Relaxed structures: In2AlP2Sb

Biaxial strain was applied to In2AlP2Sb in the (001) plane. Positive strain is tensile. Indices refer to the conventional cell of the ordered crystal (I-4m2). The atoms and the rest of the lattice relaxed, so that the only stress is the imposed one.

In2AlP2Sb (I-4m2), relaxed in LDA (SIESTA):
{"group": "I-4m2", "cell": {"a": 4.196, "c": 17.661}, "sites": [["Al", "2c", 0, 0.5, 0.25], ["In", "4f", 0, 0.5, 0.5994], ["P", "4e", 0, 0, 0.1819], ["Sb", "2b", 0, 0, 0.5]]}

In2AlP2Sb (I-4m2), -0.75% biaxial strain in the (001) plane, relaxed in PBE (VASP):
{"group": "I-4m2", "cell": {"a": 4.223, "c": 18.185}, "sites": [["Al", "2c", 0, 0.5, 0.25], ["In", "4f", 0, 0.5, 0.5996], ["P", "4e", 0, 0, 0.1824], ["Sb", "2b", 0, 0, 0.5]]}

In2AlP2Sb (I-4m2), -0.75% biaxial strain in the (001) plane, relaxed in r2SCAN (VASP):
{"group": "I-4m2", "cell": {"a": 4.188, "c": 18.022}, "sites": [["Al", "2c", 0, 0.5, 0.25], ["In", "4f", 0, 0.5, 0.5994], ["P", "4e", 0, 0, 0.1821], ["Sb", "2b", 0, 0, 0.5]]}

In2AlP2Sb (I-4m2), -0.75% biaxial strain in the (001) plane, relaxed in LDA (SIESTA):
{"group": "I-4m2", "cell": {"a": 4.164, "c": 17.815}, "sites": [["Al", "2c", 0, 0.5, 0.25], ["In", "4f", 0, 0.5, 0.5992], ["P", "4e", 0, 0, 0.1817], ["Sb", "2b", 0, 0, 0.5]]}

In2AlP2Sb (I-4m2), +0.75% biaxial strain in the (001) plane, relaxed in PBE (VASP):
{"group": "I-4m2", "cell": {"a": 4.287, "c": 17.888}, "sites": [["Al", "2c", 0, 0.5, 0.25], ["In", "4f", 0, 0.5, 0.6001], ["P", "4e", 0, 0, 0.1829], ["Sb", "2b", 0, 0, 0.5]]}

In2AlP2Sb (I-4m2), +0.75% biaxial strain in the (001) plane, relaxed in r2SCAN (VASP):
{"group": "I-4m2", "cell": {"a": 4.251, "c": 17.727}, "sites": [["Al", "2c", 0, 0.5, 0.25], ["In", "4f", 0, 0.5, 0.5998], ["P", "4e", 0, 0, 0.1826], ["Sb", "2b", 0, 0, 0.5]]}

In2AlP2Sb (I-4m2), +0.75% biaxial strain in the (001) plane, relaxed in LDA (SIESTA):
{"group": "I-4m2", "cell": {"a": 4.227, "c": 17.503}, "sites": [["Al", "2c", 0, 0.5, 0.25], ["In", "4f", 0, 0.5, 0.5996], ["P", "4e", 0, 0, 0.1822], ["Sb", "2b", 0, 0, 0.5]]}

In2AlP2Sb (I-4m2), +1.5% biaxial strain in the (001) plane, relaxed in PBE (VASP):
{"group": "I-4m2", "cell": {"a": 4.319, "c": 17.738}, "sites": [["Al", "2c", 0, 0.5, 0.25], ["In", "4f", 0, 0.5, 0.6003], ["P", "4e", 0, 0, 0.1832], ["Sb", "2b", 0, 0, 0.5]]}

In2AlP2Sb (I-4m2), +1.5% biaxial strain in the (001) plane, relaxed in r2SCAN (VASP):
{"group": "I-4m2", "cell": {"a": 4.282, "c": 17.575}, "sites": [["Al", "2c", 0, 0.5, 0.25], ["In", "4f", 0, 0.5, 0.6], ["P", "4e", 0, 0, 0.1829], ["Sb", "2b", 0, 0, 0.5]]}

In2AlP2Sb (I-4m2), +1.5% biaxial strain in the (001) plane, relaxed in LDA (SIESTA):
{"group": "I-4m2", "cell": {"a": 4.259, "c": 17.342}, "sites": [["Al", "2c", 0, 0.5, 0.25], ["In", "4f", 0, 0.5, 0.5998], ["P", "4e", 0, 0, 0.1825], ["Sb", "2b", 0, 0, 0.5]]}

In2AlP2Sb (I-4m2), +1.5% biaxial strain in the (001) plane, other dimensions held, relaxed in PBE (VASP):
{"group": "I-4m2", "cell": {"a": 4.319, "c": 18.026}, "sites": [["Al", "2c", 0, 0.5, 0.25], ["In", "4f", 0, 0.5, 0.5999], ["P", "4e", 0, 0, 0.1827], ["Sb", "2b", 0, 0, 0.5]]}

In2AlP2Sb (I-4m2), +1.5% biaxial strain in the (001) plane, other dimensions held, relaxed in r2SCAN (VASP):
{"group": "I-4m2", "cell": {"a": 4.282, "c": 17.876}, "sites": [["Al", "2c", 0, 0.5, 0.25], ["In", "4f", 0, 0.5, 0.5996], ["P", "4e", 0, 0, 0.1824], ["Sb", "2b", 0, 0, 0.5]]}

In2AlP2Sb (I-4m2), +1.5% biaxial strain in the (001) plane, other dimensions held, relaxed in LDA (SIESTA):
{"group": "I-4m2", "cell": {"a": 4.259, "c": 17.661}, "sites": [["Al", "2c", 0, 0.5, 0.25], ["In", "4f", 0, 0.5, 0.5993], ["P", "4e", 0, 0, 0.182], ["Sb", "2b", 0, 0, 0.5]]}
